Orthorhombic YScCu2O2TeSe from first principles

YScCu2O2TeSe was modelled from YScCu2O2Se2 (P4mm) by replacing 50% of the Se by Te in an ordered pattern.

The geometry is from r2SCAN (VASP, 520 eV cutoff) under symmetry constraints. Single-point runs followed with the hybrid HSE06 (VASP). Values from PBEsol (VASP) follow a separate relaxation.

Computing times, on virtual CPUs of a shared Intel Xeon server
Method | k-points | One run
r2SCAN (VASP) | 5×5×5 | 5.3 min on 12 CPUs
PBEsol (VASP) | 5×5×5 | 3.5 min on 4 CPUs
SCAN (VASP) | 5×5×5 | 7.7 min on 6 CPUs
MS0 (VASP) | 5×5×5 | 10 min on 6 CPUs
RS-DDH (VASP) | 3×3×3 | 15 min on 16 CPUs
HSE06 (VASP) | 3×3×3 | 17 min on 16 CPUs
One run is the wall time to compute the 16-atom cell from scratch, at fixed geometry with those k-points, plus any analysis of its bands, orbitals and charges, which differs between methods. One run of RS-DDH (VASP) leaves out the run for its permittivity.

Spin-orbit coupling is left out of the properties listed below, though the crystal holds Te.

data_YScCu2O2TeSe
_symmetry_space_group_name_H-M 'Imm2'
_symmetry_Int_Tables_number 44
_cell_length_a 5.419
_cell_length_b 5.453
_cell_length_c 18.16
_cell_angle_alpha 90
_cell_angle_beta 90
_cell_angle_gamma 90
loop_
_atom_site_label
_atom_site_fract_x
_atom_site_fract_y
_atom_site_fract_z
O1 0.2506 0.2504 0.4308
Sc1 0 0.5 0.3814
Sc2 0.5 0 0.3806
Cu1 0.246 0.2672 0.1863
Te1 0 0 0.2805
Se1 0 0 0.7775
Se2 0 0.5 0.0883
Te2 0.5 0 0.0922
Y1 0 0 0.9949
Y2 0 0 0.4946

At 0 K, the machine-learned potential SevenNet-0 finds almost no stiffness against one strain. Its r2SCAN energy of mixing from YScCu2O2Se2 and YScCu2O2Te2 in the P4mm structure is +9 meV/atom.

Band gap (eV): r2SCAN gives 1.04, HSE06 gives 1.72, PBEsol gives 0.80
Formation energy (eV/atom): r2SCAN gives −2.022, PBEsol gives −1.868
Volume per atom (Å³): r2SCAN gives 16.77, PBEsol gives 16.25
Harmonic-mean electron mass (m_e): r2SCAN gives 1.280, PBEsol gives 1.270

In r2SCAN the gap is indirect; the valence edge is mainly Cu d and Se p; the conduction edge is mainly Sc d.